NaHgS (C2/m)

NaHgS was built from NaHgSe (C2/m) by replacing Se by S.

Method
Structure relaxed by PBEsol in the program VASP. Relaxed separately: the hybrid HSE06 (VASP), the machine-learned potential PET-MAD-S 1.6 and r2SCAN (GPAW).

Computing times, on virtual CPUs of a shared Intel Xeon server
Method | k-points | One run
PBEsol (VASP) | 6×6×3 | not given
r2SCAN (GPAW) | 6×6×3 | 3 min on 2 CPUs
HSE06 (VASP) | 4×4×2 | not given
PET-MAD-S 1.6 | n/a | under 1 s on 1 CPU
One run is the wall time to compute the 6-atom cell from scratch, at fixed geometry with those k-points, plus any analysis of its bands, orbitals and charges, which differs between methods. Semilocal runs correct the energies, forces and stresses of HSE06 (VASP) for a coarse k-mesh, and a single run's time leaves them out.

Spin-orbit coupling is left out of the properties listed below, though the crystal holds Hg. The formation energy's elemental references include the S8 molecule. The HSE06 k-mesh is coarse, which can put its gap about 0.05 eV off.

Structure
{"space_group": "C2/m (No. 12)", "abc_angstrom": [6.938, 5.164, 8.489], "angles": [90, 93.4, 90], "sites": [["Na", "4i", 0.2436, 0, 0.13], ["S", "4i", 0.1397, 0, 0.8017], ["Hg", "4i", 0.3745, 0, 0.6078]]}

Na has 4 S at 2.76 to 2.84 Å.

Properties
Property | Method and value
Band gap (eV) | PBEsol gives 1.70, HSE06 gives 2.94, r2SCAN gives 2.13
Formation energy (eV/atom) | PBEsol gives −0.582, HSE06 gives −0.667, PET-MAD-S 1.6 gives −0.754, r2SCAN gives −0.740
Volume per atom (Å³) | PBEsol gives 25.30, HSE06 gives 28.22, PET-MAD-S 1.6 gives 26.71, r2SCAN gives 26.15
Mean static permittivity | PBEsol gives 10.7
Bulk modulus (GPa) | PBEsol gives 17, PET-MAD-S 1.6 gives 16, r2SCAN gives 18
Harmonic-mean electron mass (m_e) | PBEsol gives 0.422, r2SCAN gives 0.443

In PBEsol the gap is indirect; the valence edge is mainly S p. Local-orbital PBEsol in the program SIESTA has no result, as it relaxes the parent to another structure. TM in the program VASP has no result, as its relaxation didn't settle in 14 steps.

Stability
At 0 K, PBEsol finds no imaginary vibration at the zone centre.